Magnetic moments of Mn2Ni2W2O9 (P-3c1)

The starting structure is that of Mn4Ta2O9 (P-3c1), with the Mn on one of its sites replaced by Ni, and Ta replaced by W.

VASP relaxed the atoms and the lattice in PBE+U, with PBE PAW potentials (O, Mn_pv, Ni_pv, W_sv), a 520 eV cutoff, Gaussian smearing of 0.05 eV, U = 3.9 eV on Mn d, U = 6.2 eV on Ni d, U = 6.2 eV on W d and 5×5×2 k-points along the computed cell's own vectors. r2SCAN was run once at that geometry, with no U, from the same starting spins. The spins are collinear and spin–orbit coupling is left out, so no moment has an orbital part. An atom's moment is the part within a sphere round it, so the atoms' moments needn't add up to the cell's. In a test, such moments on V to Ni lay typically 0.2 to 0.4 μB from measured ordered moments. In a test, a search of spin orders like the one below ended with antiparallel spins for three in four known antiferromagnets, and with parallel ones for seven in eight ferromagnets.

Computing times, on virtual CPUs of a shared server
Method | k-points | Work | Runs | Total CPU time
PBE+U (VASP) | 5×5×2 | 1 cell of 30 atoms, relaxed | 5 | 6 h
r2SCAN (VASP) | 5×5×2 | 1 cell of 30 atoms, fixed geometry | 1 | 1.9 h
A total includes any relaxation, mostly from another method's geometry, and further runs for band edges, spin states, other properties or references, whose cells and meshes can differ.

The PBE+U formation energy is against the pure elements, each relaxed by the same method but with no U on Mn, Ni or W. It includes the fitted corrections of Wang et al. (2021) that the Materials Project uses: −0.687 eV for each O, −1.668 eV for each Mn, −2.541 eV for each Ni and −4.438 eV for each W. In a test on known compounds, such values lay typically 0.05 eV per atom from measured enthalpies, and over 0.18 in one case of ten. It doesn't show whether the crystal is stable against other compounds.

The crystal is trigonal, P-3c1 (No. 165), with a = 5.266 Å, c = 14.371 Å. These and the sites are of the conventional cell, and the computed one has 30 atoms.

Element | Site | Position | Spin moment in PBE+U (μB) | Spin moment in r2SCAN (μB)
O | 6f | 0, 0.2748, 1/4 | 0.08 | 0.07
O | 12g | 0.3373, 0.3198, 0.0814 | 0.08 | 0.09
Mn | 4d | 2/3, 1/3, 0.1865 | 4.60 | 4.49
Ni | 4d | 1/3, 2/3, 0.0127 | 1.76 | 1.52
W | 4c | 0, 0, 0.1436 | −0.86 | −0.53

Property | Method and value
Net spin moment of the 30-atom cell | PBE+U gives 24.00 μB, r2SCAN gives 24.00 μB
Formation energy | PBE+U gives −1.763 eV/atom
Volume | PBE+U gives 11.50 Å³ per atom

In PBE+U the state given has antiparallel spins that don't cancel, and a gap at the computed k-points. Its spins started with sizes of 5 μB on Mn, 3 μB on Ni and 0.6 μB on W. The crystal was first relaxed from a start with parallel spins, and two other patterns of signs were then tried at that geometry. The first state is the one given. The nearest other had antiparallel spins that cancel, and lay 34 meV per atom of Mn, Ni or W above it. An order that wasn't tried may lie lower. The relaxation kept the symmetry of the atoms and their starting spins. Any distortions of under 0.02 Å were then averaged out.